Relaxed structures: Al2PAs

The amount of Ge in Al2PAs was varied, by putting it in place of one P atom in cells of 32 and 16 atoms. In each cell the atoms and the lattice relaxed.

Ge substituting for P in Al2PAs (P-4m2), 12.5% Ge, spin-polarized, relaxed in PBE (GPAW):
32
Lattice="0 5.616 5.616 0 -5.6241 5.6241 11.3748 0.0041 -5.6201" pbc="T T T"
Al 11.326 0.023 -2.789
P 7.082 -1.44 -1.402
As 9.834 1.406 -1.406
Al 2.879 -0.033 0.033
Al 8.406 -0.012 0.012
Al 5.766 2.835 0.023
Al 11.326 2.789 -0.023
P 7.082 -4.214 1.372
P 4.317 -1.406 1.406
As 9.899 -1.406 1.406
As 1.449 1.405 1.443
P 7.082 1.402 1.44
As 9.897 4.214 1.402
Al 2.879 -2.779 2.779
Al 8.406 -2.8 2.8
Al 5.683 0.002 2.814
Al 2.964 2.804 2.812
Al 8.465 2.787 2.829
Al 5.766 5.593 2.781
Ge 4.302 -4.218 4.218
As 1.449 -1.369 4.217
P 7.082 -1.372 4.214
P 4.321 1.402 4.214
As 9.963 1.402 4.214
As 1.449 4.173 4.211
Al 0.018 -2.802 5.635
Al 2.964 0 5.616
Al 8.465 0.017 5.599
Al 5.683 2.802 5.614
P 4.321 -1.41 7.026
As 1.449 1.399 6.985
Al 0.018 -0.019 8.418

Ge substituting for P in Al2PAs (P-4m2), 25% Ge, relaxed in PBE (GPAW):
16
Lattice="0 -0.0075 5.614 0 -5.614 0.0075 11.5299 2.8033 2.8033" pbc="T T T"
As 1.439 -4.212 1.409
P 4.378 -1.405 1.405
Al 2.926 -2.778 2.778
Al 8.566 -2.831 2.831
Al 5.843 -0.028 2.783
Ge 4.363 -4.216 4.216
As 1.439 -1.409 4.212
P 7.21 -1.409 4.212
As 10.07 1.398 4.209
Al 5.843 -2.791 5.642
Al 11.497 -2.793 5.639
Al 2.926 -0.04 5.646
Al 8.566 0.013 5.593
As 9.996 -1.413 7.019
P 7.21 1.394 7.016
Al 11.497 -0.032 8.4
